Relaxed structures: C3GeSi6

In C3GeSi6, one C atom in 9 (site 1 of 3) was replaced by Al or Ga. All runs used one cell of 30 atoms, in which the atoms and the lattice relaxed.

C3GeSi6 (Cm), relaxed in PBEsol:
{"group": "Cm", "cell": {"a": 5.701, "b": 3.29, "c": 14.755, "beta": 97.5}, "sites": [["C", "2a", 0.0515, 0.5, 0.6551], ["C", "2a", 0.2483, 0.5, 0.2438], ["C", "2a", 0.3015, 0, 0.9049], ["Ge", "2a", 0.4524, 0.5, 0.8581], ["Si", "2a", 0.008, 0.5, 0.5247], ["Si", "2a", 0.0943, 0, 0.2816], ["Si", "2a", 0.1469, 0, 0.4418], ["Si", "2a", 0.205, 0.5, 0.114], ["Si", "2a", 0.3445, 0, 0.0331], ["Si", "2a", 0.3975, 0.5, 0.6929]]}

Al substituting for C (site 1 of 3) in C3GeSi6 (Cm), 1 in 9, relaxed in PBEsol:
30
Lattice="-5.1051 2.9498 0.0021 5.1031 2.9463 -0.0042 -1.6924 -0.9771 -14.6169" pbc="T T T"
Si -1.692 0.984 -14.109
Si 0.004 3.939 -14.111
Si 1.719 0.992 -13.831
Si -0.033 -0.019 -12.908
Si -1.641 2.918 -12.906
Si 1.705 3.015 -12.908
C -0.02 -0.011 -10.998
C -1.664 2.929 -10.996
C 1.703 2.991 -10.998
Si 3.404 1.965 -10.481
Si -3.397 1.976 -10.444
Si 0.011 1.966 -10.446
Si 3.396 1.961 -8.161
Si -3.4 1.981 -8.092
Si 0.013 1.962 -8.094
Si -1.699 0.955 -7.03
Si 1.732 1 -7.008
Si -0.024 3.948 -7.032
C -1.7 0.956 -5.128
C 1.73 0.999 -5.114
C -0.024 3.946 -5.13
Si 0.05 0.029 -4.543
Si -1.698 2.893 -4.543
Si 1.654 2.979 -4.545
Ge 0.249 0.144 -2.14
Ge -1.702 2.656 -2.138
Ge 1.447 3.094 -2.14
Al 3.4 1.963 -1.535
C -3.405 1.967 -1.374
C -0.001 1.963 -1.376

Ga substituting for C (site 1 of 3) in C3GeSi6 (Cm), 1 in 9, relaxed in PBEsol:
30
Lattice="-5.0915 2.9419 0.002 5.0894 2.9384 -0.0041 -1.6876 -0.9744 -14.6059" pbc="T T T"
Si -1.687 0.982 -14.104
Si 0.005 3.928 -14.106
Si 1.713 0.989 -13.856
Si -0.028 -0.016 -12.901
Si -1.644 2.915 -12.9
Si 1.7 2.999 -12.902
C -0.017 -0.01 -10.993
C -1.662 2.923 -10.991
C 1.698 2.979 -10.993
Si 3.395 1.96 -10.475
Si -3.388 1.971 -10.44
Si 0.011 1.961 -10.442
Si 3.388 1.956 -8.153
Si -3.39 1.974 -8.089
Si 0.013 1.957 -8.091
Si -1.694 0.954 -7.016
Si 1.726 0.996 -6.998
Si -0.023 3.936 -7.018
C -1.695 0.955 -5.115
C 1.724 0.995 -5.103
C -0.022 3.935 -5.117
Si 0.046 0.026 -4.534
Si -1.694 2.89 -4.534
Si 1.654 2.968 -4.536
Ge 0.227 0.131 -2.132
Ge -1.698 2.675 -2.13
Ge 1.466 3.073 -2.132
Ga 3.392 1.958 -1.527
C -3.396 1.962 -1.378
C -0.001 1.959 -1.38
